CsFeMnO4 (Cm)

The starting structure is that of CsAlTiO4 (Imm2), with Al replaced by Fe, and Ti replaced by Mn.

Method
VASP relaxed the atoms and the lattice in PBE+U, with PBE PAW potentials (O, Mn_pv, Fe_pv, Cs_sv), a 520 eV cutoff, Gaussian smearing of 0.05 eV, U = 3.9 eV on Mn d, U = 5.3 eV on Fe d and 4×4×2 k-points along the computed cell's own vectors. r2SCAN was run once at that geometry, with no U, from the same starting spins. The spins are collinear and spin–orbit coupling is left out, so no moment has an orbital part. An atom's moment is the part within a sphere round it, so the atoms' moments needn't add up to the cell's. In a test, such moments on V to Ni lay typically 0.2 to 0.4 μB from measured ordered moments. In a test, a search of spin orders like the one below ended with antiparallel spins for three in four known antiferromagnets, and with parallel ones for seven in eight ferromagnets.

Computing times, on virtual CPUs of a shared Intel Xeon server
Method | k-points | Work | Runs | Total CPU time
PBE+U (VASP) | 4×4×2 | 1 cell of 28 atoms, relaxed | 18 | 15 h
r2SCAN (VASP) | 4×4×2 | 1 cell of 28 atoms, fixed geometry | 1 | 2.4 h
A total includes any relaxation, mostly from another method's geometry, and further runs for band edges, spin states, other properties or references, whose cells and meshes can differ.

The PBE+U formation energy is against the pure elements, each relaxed by the same method but with no U on Mn or Fe. It includes the fitted corrections of Wang et al. (2021) that the Materials Project uses: −0.687 eV for each O, −1.668 eV for each Mn and −2.256 eV for each Fe. In a test on known compounds, such values lay typically 0.05 eV per atom from measured enthalpies, and over 0.18 in one case of ten. It doesn't show whether the crystal is stable against other compounds.

Structure
The crystal is monoclinic (Cm). Its 28-atom cell in JSON:
{"lattice_angstrom": [[5.7618, 0.0, 0.0], [-2.8809, 4.6722, 5.2274], [0.0, -9.2229, 10.3472]], "species": ["O", "O", "O", "O", "O", "O", "O", "O", "O", "O", "O", "O", "O", "O", "O", "O", "Mn", "Mn", "Mn", "Mn", "Fe", "Fe", "Fe", "Fe", "Cs", "Cs", "Cs", "Cs"], "fractional": [[0.2675, 0.0279, 0.2357], [0.2605, 0.0279, 0.7357], [0.4888, 0.463, 0.0035], [0.4741, 0.463, 0.5035], [0.3406, 0.6813, 0.1428], [0.6458, 0.2916, 0.8549], [0.4333, 0.8665, 0.9333], [0.3466, 0.6932, 0.3562], [0.7675, 0.0279, 0.7357], [0.7605, 0.0279, 0.2357], [0.9888, 0.463, 0.5035], [0.9741, 0.463, 0.0035], [0.8406, 0.6813, 0.6428], [0.1458, 0.2916, 0.3549], [0.9333, 0.8665, 0.4333], [0.8466, 0.6932, 0.8562], [0.7389, 0.4778, 0.9266], [0.4304, 0.8608, 0.2323], [0.2389, 0.4778, 0.4266], [0.9304, 0.8608, 0.7323], [0.3183, 0.6367, 0.0149], [0.5165, 0.033, 0.8197], [0.8183, 0.6367, 0.5149], [0.0165, 0.033, 0.3197], [0.7128, 0.4255, 0.2135], [0.0259, 0.0518, 0.0274], [0.2128, 0.4255, 0.7135], [0.5259, 0.0518, 0.5274]]}

Spin moments in μB, in the same order of atoms:
PBE+U: −0.08 0.08 0.05 −0.05 0.16 0.04 0.29 0.07 0.08 −0.08 −0.05 0.05 −0.16 −0.04 −0.29 −0.07 2.47 −3.72 −2.48 3.72 4.18 4.20 −4.18 −4.20 0.00 0.00 0.00 0.00
r2SCAN: −0.16 0.17 0.13 −0.13 0.17 0.13 0.39 −0.02 0.17 −0.16 −0.13 0.13 −0.17 −0.13 −0.39 0.02 2.25 −3.50 −2.26 3.50 3.92 3.94 −3.92 −3.94 0.00 0.00 0.00 0.00

Results
Net spin moment of the 28-atom cell: PBE+U gives 0.00 μB, r2SCAN gives 0.00 μB
Formation energy: PBE+U gives −1.695 eV/atom
Volume: PBE+U gives 19.87 Å³ per atom

In PBE+U the state given has antiparallel spins that cancel, and a gap at the computed k-points. Its spins started with sizes of 5 μB on Mn and 5 μB on Fe. The cell was doubled to hold this order. The crystal was first relaxed from a start with parallel spins, and two other patterns of signs were then tried at that geometry. The lower lay 7 meV per atom of Fe or Mn below the first state, so it was relaxed in its turn and is the one given. The first had parallel spins, with a net moment of 32.00 μB for this cell. So small a difference leaves the true order open. The relaxation kept the symmetry of the atoms and their starting spins. Any distortions of under 0.02 Å were then averaged out. The crystal started in the space group Imm2 and ended in Cm. That change may belong to this one state at 0 K, and need not be seen in a sample.